Relaxed structures: Ca2Pd2Au3

Films of Ca2Pd2Au3 were cut with (001), (100) or (110) faces. Each has the bulk's composition, and bare surfaces. Indices refer to the conventional cell of the ordered crystal (C2/m). The in-plane lattice was held at the bulk's, and all atoms relaxed.

Ca2Pd2Au3 (C2/m), relaxed in r2SCAN+SOC:
{"group": "C2/m", "cell": {"a": 9.765, "b": 4.475, "c": 6.985, "beta": 112.61}, "sites": [["Au", "2a", 0, 0, 0], ["Au", "4i", 0.121, 0, 0.4375], ["Ca", "4i", 0.1421, 0.5, 0.7653], ["Pd", "4i", 0.1388, 0.5, 0.1984]]}

The (001) surface of Ca2Pd2Au3 (C2/m), 12.8 Å film, relaxed in r2SCAN+SOC:
14
Lattice="5.3704 0.0136 0 -1.8743 4.063 0 0 0 25.0146" pbc="T T F"
Au 0.982 2.917 6.523
Ca 3.8 1.753 7.631
Pd 1.272 0.587 7.97
Au 0.977 2.914 9.302
Pd 2.711 1.25 10.56
Ca 0.129 0.059 10.773
Au 1.036 2.942 12.103
Au 3.942 1.818 12.912
Ca 1.353 0.624 14.242
Pd 2.267 3.51 14.455
Au 4.001 1.846 15.713
Pd 0.21 0.097 17.045
Ca 1.178 3.007 17.383
Au 3.995 1.843 18.492

The (100) surface of Ca2Pd2Au3 (C2/m), 13.4 Å film, relaxed in r2SCAN:
21
Lattice="4.4803 0 0 0 7.0119 0 0 0 24.4487" pbc="T T F"
Ca 0 0.273 6.495
Pd 0 4.13 6.547
Au 2.24 2.473 6.67
Au 2.24 5.105 7.665
Au 2.24 0.689 8.827
Pd 0 5.987 8.946
Ca 0 2.935 9.022
Ca 2.24 5.422 10.934
Pd 2.24 2.369 10.975
Au 0 0.621 11.126
Au 0 3.245 12.224
Au 0 5.869 13.323
Ca 2.24 1.069 13.515
Pd 2.24 4.122 13.474
Ca 0 3.556 15.427
Pd 0 0.504 15.503
Au 2.24 5.801 15.621
Au 2.24 1.385 16.783
Au 2.24 4.017 17.778
Pd 0 2.36 17.902
Ca 0 6.218 17.954

The (100) surface of Ca2Pd2Au3 (C2/m), 13.4 Å film, relaxed in PBEsol:
21
Lattice="4.4577 0 0 0 6.947 0 0 0 24.4487" pbc="T T F"
Ca 0 0.322 6.546
Pd 0 4.11 6.616
Au 2.229 2.495 6.766
Au 2.229 5.106 7.686
Au 2.229 0.694 8.875
Pd 0 5.954 8.962
Ca 0 2.929 9.068
Ca 2.229 5.382 10.94
Pd 2.229 2.349 11.005
Au 0 0.627 11.131
Au 0 3.215 12.224
Au 0 5.804 13.318
Pd 2.229 4.082 13.444
Ca 2.229 1.049 13.509
Ca 0 3.502 15.38
Pd 0 0.477 15.487
Au 2.229 5.737 15.574
Au 2.229 1.325 16.763
Au 2.229 3.935 17.683
Pd 0 2.321 17.833
Ca 0 6.109 17.903

The (100) surface of Ca2Pd2Au3 (C2/m), 13.4 Å film, relaxed in r2SCAN+SOC:
21
Lattice="4.4745 0 0 0 6.9852 0 0 0 24.4487" pbc="T T F"
Ca 0 0.307 6.488
Pd 0 4.135 6.548
Au 2.237 2.496 6.703
Au 2.237 5.113 7.663
Au 2.237 0.701 8.82
Pd 0 5.989 8.943
Ca 0 2.937 9.027
Ca 2.237 5.412 10.932
Pd 2.237 2.357 10.979
Au 0 0.626 11.137
Au 0 3.233 12.224
Au 0 5.84 13.312
Ca 2.237 1.054 13.517
Pd 2.237 4.109 13.469
Ca 0 3.529 15.422
Pd 0 0.476 15.505
Au 2.237 5.765 15.629
Au 2.237 1.353 16.786
Au 2.237 3.969 17.746
Pd 0 2.33 17.901
Ca 0 6.159 17.96

The (110) surface of Ca2Pd2Au3 (C2/m), 12.0 Å film, relaxed in r2SCAN:
21
Lattice="7.0119 0.0137 0 -1.8735 5.0314 0 0 0 23.8584" pbc="T T F"
Ca 2.121 0.036 6.696
Pd 4.38 4.833 6.693
Au 2.586 3.016 7.473
Au 0.023 2.049 7.839
Au 4.43 1.085 8.393
Pd 0.874 4.158 9.369
Ca 4.833 4.192 9.384
Ca 2.182 1.877 10.496
Pd 6.17 1.939 10.463
Au 2.63 5.038 11.446
Au 0.008 4.03 11.929
Au 4.398 3.035 12.413
Pd 2.731 1.102 13.396
Ca -0.293 1.151 13.362
Pd -0.858 3.901 14.489
Ca 2.195 3.88 14.474
Au 4.472 1.957 15.466
Au 1.866 0.978 16.019
Au 6.315 0.025 16.386
Ca -0.231 2.991 17.163
Pd 2.647 3.24 17.165

The (110) surface of Ca2Pd2Au3 (C2/m), 12.0 Å film, relaxed in PBEsol:
21
Lattice="6.947 0 0 -1.8659 4.983 0 0 0 23.8584" pbc="T T F"
Ca 2.092 0.027 6.73
Pd 4.339 4.739 6.737
Au 2.55 2.966 7.542
Au -0.009 2.037 7.848
Au 4.391 1.039 8.405
Pd 0.846 4.105 9.389
Ca 4.781 4.141 9.414
Ca 2.158 1.853 10.511
Pd 6.106 1.907 10.463
Au 4.451 0.004 11.444
Au 0 3.988 11.929
Au 4.362 2.989 12.415
Ca -0.292 1.139 13.347
Pd 2.707 1.086 13.396
Ca 2.166 3.834 14.445
Pd -0.846 3.87 14.469
Au 4.422 1.954 15.453
Au 1.875 0.955 16.01
Au 6.263 0.026 16.317
Ca -0.226 2.966 17.128
Pd 2.608 3.237 17.121

The (110) surface of Ca2Pd2Au3 (C2/m), 12.0 Å film, relaxed in r2SCAN+SOC:
21
Lattice="6.9851 -0.0005 0 -1.8766 5.0319 0 0 0 23.8584" pbc="T T F"
Ca 2.113 0.025 6.696
Pd 4.327 4.827 6.692
Au 2.565 2.996 7.489
Au 0.019 2.04 7.852
Au 4.408 1.085 8.389
Pd 0.866 4.151 9.372
Ca 4.8 4.184 9.385
Ca 2.173 1.87 10.5
Pd 6.128 1.928 10.465
Au 2.606 5.017 11.449
Au 0 4.027 11.929
Au 4.378 3.036 12.41
Pd 2.733 1.093 13.394
Ca -0.298 1.151 13.359
Pd -0.867 3.903 14.486
Ca 2.185 3.869 14.474
Au 4.453 1.936 15.469
Au 1.857 0.982 16.007
Au 6.296 0.025 16.369
Ca -0.237 2.997 17.163
Pd 2.657 3.226 17.166
